Relaxed structures: TbIrSi3

In TbIrSi3, one Ir atom in 5 was replaced by Ni or Pt. All runs used one cell of 25 atoms, in which the atoms and the lattice relaxed.

Ni substituting for Ir in TbIrSi3 (I4mm), 1 in 5, spin-polarized, relaxed in PBEsol:
{"group": "I4", "cell": {"a": 9.238, "c": 9.67}, "sites": [["Ir", "8c", 0.1025, 0.7, 0.8454], ["Ni", "2a", 0, 0, 0.3455], ["Si", "2a", 0, 0, 0.5764], ["Si", "4b", 0, 0.5, 0.2328], ["Si", "8c", 0.0971, 0.1933, 0.2381], ["Si", "8c", 0.0981, 0.1992, 0.7313], ["Si", "8c", 0.0994, 0.7009, 0.0846], ["Tb", "2a", 0, 0, 0], ["Tb", "8c", 0.1007, 0.6993, 0.4998]]}
